Relaxed structures: IrZnGa

In IrZnGa, every Ir atom was replaced by Cu, Pt or Au. Each began in the structure of IrZnGa, and the atoms and the lattice relaxed within its symmetry.

CuZnGa (P-62m), relaxed in PBEsol:
{"group": "P-62m", "cell": {"a": 7.053, "c": 2.873}, "sites": [["Cu", "1a", 0, 0, 0], ["Cu", "2d", "1/3", "2/3", 0.5], ["Ga", "3g", 0, 0.708, 0.5], ["Zn", "3f", 0, 0.3722, 0]]}

PtZnGa (P-62m), relaxed in PBEsol:
{"group": "P-62m", "cell": {"a": 7.036, "c": 3.155}, "sites": [["Ga", "3g", 0, 0.7161, 0.5], ["Pt", "1a", 0, 0, 0], ["Pt", "2d", "1/3", "2/3", 0.5], ["Zn", "3f", 0, 0.3824, 0]]}

AuZnGa (P-62m), relaxed in r2SCAN:
{"group": "P-62m", "cell": {"a": 7.254, "c": 3.292}, "sites": [["Au", "1a", 0, 0, 0], ["Au", "2d", "1/3", "2/3", 0.5], ["Ga", "3g", 0, 0.7126, 0.5], ["Zn", "3f", 0, 0.3737, 0]]}

AuZnGa (P-62m), relaxed in PBEsol:
{"group": "P-62m", "cell": {"a": 7.243, "c": 3.236}, "sites": [["Au", "1a", 0, 0, 0], ["Au", "2d", "1/3", "2/3", 0.5], ["Ga", "3g", 0, 0.7121, 0.5], ["Zn", "3f", 0, 0.3744, 0]]}

CuZnGa (P-62m), held on the lattice of IrZnGa, relaxed in r2SCAN:
{"group": "P-62m", "cell": {"a": 7.111, "c": 2.991}, "sites": [["Cu", "1a", 0, 0, 0], ["Cu", "2d", "1/3", "2/3", 0.5], ["Ga", "3g", 0, 0.7085, 0.5], ["Zn", "3f", 0, 0.3706, 0]]}

CuZnGa (P-62m), held on the lattice of IrZnGa, relaxed in PBEsol:
{"group": "P-62m", "cell": {"a": 7.103, "c": 2.96}, "sites": [["Cu", "1a", 0, 0, 0], ["Cu", "2d", "1/3", "2/3", 0.5], ["Ga", "3g", 0, 0.7092, 0.5], ["Zn", "3f", 0, 0.3723, 0]]}
